Relaxed structures: Sc4ZrRh5

Films of Sc4ZrRh5 with (110) faces were cut to different thicknesses. Each has the bulk's composition, and bare surfaces. The in-plane lattice was held at the bulk's, and all atoms relaxed.

Sc4ZrRh5 (P4/mmm), relaxed in PBEsol:
{"group": "P4/mmm", "cell": {"a": 3.165, "c": 16.38}, "sites": [["Rh", "1d", 0.5, 0.5, 0.5], ["Rh", "2h", 0.5, 0.5, 0.1026], ["Rh", "2h", 0.5, 0.5, 0.302], ["Sc", "2g", 0, 0, 0.2044], ["Sc", "2g", 0, 0, 0.4014], ["Zr", "1a", 0, 0, 0]]}

Sc4ZrRh5 (P4/mmm), relaxed in r2SCAN+D3(BJ):
{"group": "P4/mmm", "cell": {"a": 3.172, "c": 16.419}, "sites": [["Rh", "1d", 0.5, 0.5, 0.5], ["Rh", "2h", 0.5, 0.5, 0.1027], ["Rh", "2h", 0.5, 0.5, 0.3021], ["Sc", "2g", 0, 0, 0.2046], ["Sc", "2g", 0, 0, 0.4015], ["Zr", "1a", 0, 0, 0]]}

The (110) surface of Sc4ZrRh5 (P4/mmm), 4.5 Å film, relaxed in r2SCAN:
20
Lattice="16.5097 0 0 0 4.5112 0 0 0 15.2732" pbc="T T F"
Zr 0 2.256 6.442
Sc 3.334 2.256 6.477
Sc 6.613 2.256 6.482
Sc 9.897 2.256 6.482
Sc 13.175 2.256 6.477
Rh 1.595 0 6.72
Rh 4.96 0 6.704
Rh 8.255 0 6.701
Rh 11.549 0 6.704
Rh 14.914 0 6.72
Rh 1.595 2.256 8.553
Rh 4.96 2.256 8.569
Rh 8.255 2.256 8.572
Rh 11.549 2.256 8.569
Rh 14.914 2.256 8.553
Zr 0 0 8.831
Sc 3.334 0 8.796
Sc 6.613 0 8.791
Sc 9.897 0 8.791
Sc 13.175 0 8.796

The (110) surface of Sc4ZrRh5 (P4/mmm), 4.5 Å film, relaxed in PBEsol:
20
Lattice="16.3843 0 0 0 4.475 0 0 0 15.2732" pbc="T T F"
Zr 0 2.238 6.444
Sc 3.31 2.238 6.477
Sc 6.562 2.238 6.481
Sc 9.822 2.238 6.481
Sc 13.075 2.238 6.477
Rh 1.587 0 6.734
Rh 4.924 0 6.721
Rh 8.192 0 6.718
Rh 11.461 0 6.721
Rh 14.797 0 6.734
Rh 1.587 2.238 8.539
Rh 14.797 2.238 8.539
Rh 4.924 2.238 8.552
Rh 8.192 2.238 8.555
Rh 11.461 2.238 8.552
Zr 0 0 8.829
Sc 3.31 0 8.796
Sc 6.562 0 8.792
Sc 9.822 0 8.792
Sc 13.075 0 8.796

The (110) surface of Sc4ZrRh5 (P4/mmm), 6.8 Å film, relaxed in r2SCAN:
30
Lattice="16.5097 0 0 0 4.5112 0 0 0 17.5463" pbc="T T F"
Zr 0 2.256 6.413
Sc 3.308 2.256 6.445
Sc 13.202 2.256 6.445
Sc 6.606 2.256 6.478
Sc 9.904 2.256 6.478
Rh 1.61 0 6.655
Rh 4.957 0 6.665
Rh 8.255 0 6.664
Rh 11.553 0 6.665
Rh 14.9 0 6.655
Zr 0 0 8.773
Sc 3.34 0 8.773
Sc 6.611 0 8.773
Sc 9.899 0 8.773
Sc 13.17 0 8.773
Rh 1.599 2.256 8.773
Rh 4.938 2.256 8.773
Rh 8.255 2.256 8.773
Rh 11.572 2.256 8.773
Rh 14.911 2.256 8.773
Rh 1.61 0 10.892
Rh 4.957 0 10.882
Rh 8.255 0 10.882
Rh 11.553 0 10.882
Rh 14.9 0 10.892
Zr 0 2.256 11.133
Sc 3.308 2.256 11.101
Sc 6.606 2.256 11.068
Sc 9.904 2.256 11.068
Sc 13.202 2.256 11.101

The (110) surface of Sc4ZrRh5 (P4/mmm), 6.8 Å film, relaxed in PBEsol:
30
Lattice="16.3843 0 0 0 4.475 0 0 0 17.5463" pbc="T T F"
Zr 0 2.238 6.434
Sc 3.288 2.238 6.462
Sc 6.557 2.238 6.494
Sc 9.827 2.238 6.494
Sc 13.096 2.238 6.462
Rh 1.602 0 6.67
Rh 4.919 0 6.683
Rh 8.192 0 6.682
Rh 11.465 0 6.683
Rh 14.782 0 6.67
Zr 0 0 8.773
Sc 3.313 0 8.773
Sc 6.561 0 8.773
Sc 9.823 0 8.773
Sc 13.071 0 8.773
Rh 1.59 2.238 8.773
Rh 4.901 2.238 8.773
Rh 8.192 2.238 8.773
Rh 11.483 2.238 8.773
Rh 14.795 2.238 8.773
Rh 1.602 0 10.876
Rh 4.919 0 10.863
Rh 8.192 0 10.864
Rh 11.465 0 10.863
Rh 14.782 0 10.876
Zr 0 2.238 11.112
Sc 3.288 2.238 11.085
Sc 6.557 2.238 11.053
Sc 9.827 2.238 11.053
Sc 13.096 2.238 11.085

The (110) surface of Sc4ZrRh5 (P4/mmm), 9.1 Å film, relaxed in r2SCAN:
40
Lattice="16.5097 0 0 0 4.5112 0 0 0 19.8195" pbc="T T F"
Zr 0 2.256 6.371
Sc 3.308 2.256 6.432
Sc 13.202 2.256 6.432
Sc 6.61 2.256 6.479
Sc 9.9 2.256 6.479
Rh 1.608 0 6.673
Rh 4.959 0 6.69
Rh 8.255 0 6.696
Rh 11.551 0 6.69
Rh 14.902 0 6.673
Zr 0 0 8.74
Rh 1.614 2.256 8.732
Rh 14.896 2.256 8.732
Sc 3.343 0 8.758
Sc 6.612 0 8.774
Sc 9.898 0 8.774
Sc 13.167 0 8.758
Rh 4.946 2.256 8.754
Rh 8.255 2.256 8.758
Rh 11.563 2.256 8.754
Sc 6.612 2.256 11.046
Sc 9.898 2.256 11.046
Rh 1.614 0 11.087
Rh 4.946 0 11.066
Rh 8.255 0 11.061
Rh 11.563 0 11.066
Rh 14.896 0 11.087
Zr 0 2.256 11.079
Sc 3.343 2.256 11.061
Sc 13.167 2.256 11.061
Rh 1.608 2.256 13.146
Rh 4.959 2.256 13.129
Rh 8.255 2.256 13.124
Rh 11.551 2.256 13.129
Rh 14.902 2.256 13.146
Sc 6.61 0 13.34
Sc 9.9 0 13.34
Zr 0 0 13.449
Sc 3.308 0 13.387
Sc 13.202 0 13.387

The (110) surface of Sc4ZrRh5 (P4/mmm), 9.1 Å film, relaxed in PBEsol:
40
Lattice="16.3843 0 0 0 4.475 0 0 0 19.8195" pbc="T T F"
Zr 0 2.238 6.407
Sc 3.291 2.238 6.456
Sc 6.561 2.238 6.504
Sc 9.823 2.238 6.504
Sc 13.094 2.238 6.456
Rh 1.601 0 6.7
Rh 4.922 0 6.721
Rh 8.192 0 6.725
Rh 11.463 0 6.721
Rh 14.783 0 6.7
Rh 1.605 2.238 8.738
Rh 14.779 2.238 8.738
Zr 0 0 8.755
Sc 3.318 0 8.772
Sc 6.562 0 8.787
Sc 9.822 0 8.787
Sc 13.067 0 8.772
Rh 4.91 2.238 8.761
Rh 8.192 2.238 8.766
Rh 11.474 2.238 8.761
Sc 3.318 2.238 11.047
Sc 6.562 2.238 11.032
Sc 9.822 2.238 11.032
Sc 13.067 2.238 11.047
Rh 1.605 0 11.082
Rh 4.91 0 11.059
Rh 8.192 0 11.054
Rh 11.474 0 11.059
Rh 14.779 0 11.082
Zr 0 2.238 11.064
Rh 1.601 2.238 13.12
Rh 4.922 2.238 13.099
Rh 8.192 2.238 13.094
Rh 11.463 2.238 13.099
Rh 14.783 2.238 13.12
Sc 6.561 0 13.315
Sc 9.823 0 13.315
Zr 0 0 13.412
Sc 3.291 0 13.363
Sc 13.094 0 13.363

The (110) surface of Sc4ZrRh5 (P4/mmm), 9.1 Å film, relaxed in r2SCAN+D3(BJ):
40
Lattice="16.4184 0 0 0 4.4862 0 0 0 19.8195" pbc="T T F"
Zr 0 2.243 6.366
Sc 3.292 2.243 6.429
Sc 13.127 2.243 6.429
Sc 6.574 2.243 6.475
Sc 9.844 2.243 6.475
Rh 1.604 0 6.674
Rh 4.933 0 6.69
Rh 8.209 0 6.696
Rh 11.486 0 6.69
Rh 14.814 0 6.674
Zr 0 0 8.743
Rh 1.61 2.243 8.739
Rh 14.808 2.243 8.739
Sc 3.326 0 8.762
Sc 6.576 0 8.777
Sc 9.843 0 8.777
Sc 13.093 0 8.762
Rh 4.921 2.243 8.759
Rh 8.209 2.243 8.763
Rh 11.498 2.243 8.759
Sc 6.576 2.243 11.043
Sc 9.843 2.243 11.043
Rh 1.61 0 11.081
Rh 4.921 0 11.061
Rh 8.209 0 11.056
Rh 11.498 0 11.061
Rh 14.808 0 11.081
Zr 0 2.243 11.077
Sc 3.326 2.243 11.057
Sc 13.093 2.243 11.057
Rh 1.604 2.243 13.145
Rh 4.933 2.243 13.129
Rh 8.209 2.243 13.124
Rh 11.486 2.243 13.129
Rh 14.814 2.243 13.145
Sc 6.574 0 13.345
Sc 9.844 0 13.345
Sc 3.292 0 13.391
Sc 13.127 0 13.391
Zr 0 0 13.454
